Relaxed structures: LaTaO4

The amount of Se in LaTaO4 was varied, by putting it in place of one O atom (site 4 of 4) in cells of 24 and 12 atoms. In each cell the atoms and the lattice relaxed.

LaTaO4 (Cmc21), relaxed in r2SCAN+D3(BJ)-ATM:
{"group": "Cmc2_1", "cell": {"a": 3.948, "b": 14.642, "c": 5.638}, "sites": [["La", "4a", 0, 0.1703, 0.5105], ["O", "4a", 0, 0.086, 0.9315], ["O", "4a", 0, 0.3006, 0.2575], ["O", "4a", 0, 0.3366, 0.7312], ["O", "4a", 0, 0.4686, 0.1197], ["Ta", "4a", 0, 0.4146, 0.4636]]}

Se substituting for O (site 4 of 4) in LaTaO4 (Cmc21), 6.25% Se, relaxed in HSE06:
24
Lattice="-3.9085 0.0818 5.7354 3.9061 0.0512 5.7338 1.9243 7.7147 0.0869" pbc="T T T"
La 0.011 2.917 2.89
Ta -0.061 6.462 3.046
O 1.943 6.263 3.334
O -0.094 4.918 4.296
O -1.824 2.598 4.578
O 1.773 2.758 4.641
O -0.137 7.551 4.933
Se 4.36 7.256 5.183
La -1.994 4.716 5.744
La 1.946 5.164 5.686
Ta -2.016 1.298 6.043
Ta 1.843 1.683 6.248
O 3.912 1.896 6.154
O -0.021 1.334 6.338
O -0.074 5.352 7.006
O -1.81 2.978 7.386
O 1.798 3.227 7.371
O 3.987 5.17 7.378
O -2.177 0.355 7.757
O 2.1 0.618 7.973
O 1.946 6.447 8.492
Ta -0.077 6.287 8.601
La -0.1 2.432 8.963
O 0.011 4.652 9.782

Se substituting for O (site 4 of 4) in LaTaO4 (Cmc21), 6.25% Se, relaxed in PBEsol:
24
Lattice="-3.9099 0.0711 5.6903 3.8966 0.0293 5.6816 1.9109 7.6345 0.0634" pbc="T T T"
La 0.004 2.841 2.844
Ta -0.071 6.385 3
O 1.928 6.189 3.309
O -0.111 4.832 4.23
O -1.819 2.551 4.516
O 1.751 2.731 4.583
O -0.196 7.439 4.867
Se 4.402 7.177 5.118
La 1.94 5.099 5.641
La -2.002 4.651 5.675
Ta -2.034 1.276 6.006
O 3.9 1.908 6.083
Ta 1.816 1.653 6.191
O -0.037 1.249 6.292
O -0.086 5.29 6.904
O -1.784 2.945 7.32
O 1.761 3.202 7.315
O 3.966 5.071 7.265
O -2.23 0.372 7.739
O 2.139 0.618 7.923
O 1.925 6.39 8.349
Ta -0.096 6.196 8.522
La -0.114 2.33 8.907
O 0 4.563 9.689

Se substituting for O (site 4 of 4) in LaTaO4 (Cmc21), 6.25% Se, relaxed in r2SCAN:
24
Lattice="-3.9207 0.074 5.7479 3.9097 0.0424 5.7405 1.927 7.6765 0.0749" pbc="T T T"
La 0.012 2.842 2.892
Ta -0.068 6.415 3.031
O 1.941 6.223 3.327
O -0.113 4.878 4.278
O -1.817 2.563 4.585
O 1.762 2.751 4.655
O -0.151 7.489 4.939
Se 4.394 7.235 5.164
La -2.007 4.683 5.747
La 1.939 5.157 5.704
Ta -2.024 1.279 6.064
O 3.922 1.913 6.154
Ta 1.836 1.675 6.26
O -0.025 1.279 6.36
O -0.083 5.332 6.996
O -1.791 2.961 7.404
O 1.781 3.217 7.389
O 3.981 5.13 7.36
O -2.224 0.371 7.798
O 2.132 0.621 7.998
O 1.939 6.439 8.45
Ta -0.091 6.24 8.61
La -0.107 2.357 8.99
O 0.013 4.61 9.778

Se substituting for O (site 4 of 4) in LaTaO4 (Cmc21), 6.25% Se, relaxed in r2SCAN+D3(BJ)-ATM:
24
Lattice="-3.9136 0.0687 5.7364 3.9004 0.0346 5.7275 1.9202 7.639 0.0659" pbc="T T T"
La 0.012 2.805 2.882
Ta -0.068 6.38 3.016
O 1.933 6.193 3.319
O -0.12 4.843 4.255
O -1.812 2.537 4.571
O 1.752 2.735 4.642
O -0.16 7.437 4.923
Se 4.396 7.195 5.147
La -2.008 4.652 5.727
La 1.932 5.138 5.689
Ta -2.02 1.265 6.056
O 3.912 1.912 6.138
Ta 1.829 1.665 6.245
O -0.026 1.243 6.348
O -0.09 5.312 6.964
O 3.968 5.092 7.331
O -1.776 2.943 7.384
O 1.763 3.202 7.374
O -2.237 0.379 7.8
O 2.136 0.621 7.989
O 1.93 6.414 8.408
Ta -0.093 6.199 8.586
La -0.108 2.309 8.973
O 0.012 4.573 9.743

Se substituting for O (site 4 of 4) in LaTaO4 (Cmc21), 12.5% Se, relaxed in HSE06:
12
Lattice="-3.9304 0 0 0 -0.4771 -5.7631 -1.9652 -8.231 -0.5992" pbc="T T T"
O -1.965 -6.905 -5.927
La -3.93 -3.369 -5.902
Ta -3.93 -6.943 -5.682
O -3.93 -8.297 -4.361
O -3.93 -5.528 -4.426
O -1.965 -3.444 -4.393
O -3.93 -1.977 -3.388
Ta -1.965 -1.909 -3.168
La -1.965 -5.373 -2.789
O -1.965 -3.237 -1.721
O -3.93 -5.227 -1.483
Se -1.965 -0.531 -0.859

Se substituting for O (site 4 of 4) in LaTaO4 (Cmc21), 12.5% Se, relaxed in PBEsol:
12
Lattice="-3.9316 0 0 0 -0.4485 -5.6515 -1.9658 -8.2049 -0.5492" pbc="T T T"
O -1.966 -6.867 -5.777
La -3.932 -3.367 -5.773
Ta -3.932 -6.902 -5.539
O -3.932 -5.449 -4.306
O -1.966 -3.467 -4.314
O -3.932 -8.192 -4.143
O -3.932 -1.934 -3.384
Ta -1.966 -1.882 -3.133
La -1.966 -5.351 -2.742
O -1.966 -3.22 -1.69
O -3.932 -5.191 -1.437
Se -1.966 -0.558 -0.776

Se substituting for O (site 4 of 4) in LaTaO4 (Cmc21), 12.5% Se, relaxed in r2SCAN:
12
Lattice="-3.9468 0 0 0 -0.4745 -5.7816 -1.9734 -8.1769 -0.6018" pbc="T T T"
O -1.973 -6.837 -5.918
La -3.947 -3.348 -5.935
Ta -3.947 -6.893 -5.698
O -3.947 -8.242 -4.371
O -3.947 -5.471 -4.435
O -1.973 -3.422 -4.426
O -3.947 -1.972 -3.38
Ta -1.973 -1.914 -3.179
La -1.973 -5.39 -2.806
O -1.973 -3.232 -1.729
O -3.947 -5.185 -1.491
Se -1.973 -0.49 -0.876

Se substituting for O (site 4 of 4) in LaTaO4 (Cmc21), 12.5% Se, relaxed in r2SCAN+D3(BJ)-ATM:
12
Lattice="-3.9433 0 0 0 -0.4628 -5.7521 -1.9717 -8.144 -0.5848" pbc="T T T"
O -1.972 -6.799 -5.865
La -3.943 -3.332 -5.904
Ta -3.943 -6.859 -5.658
O -3.943 -5.426 -4.405
O -1.972 -3.41 -4.406
O -3.943 -8.181 -4.302
O -3.943 -1.95 -3.373
Ta -1.972 -1.9 -3.168
La -1.972 -5.379 -2.799
O -1.972 -3.219 -1.724
O -3.943 -5.168 -1.48
Se -1.972 -0.493 -0.851
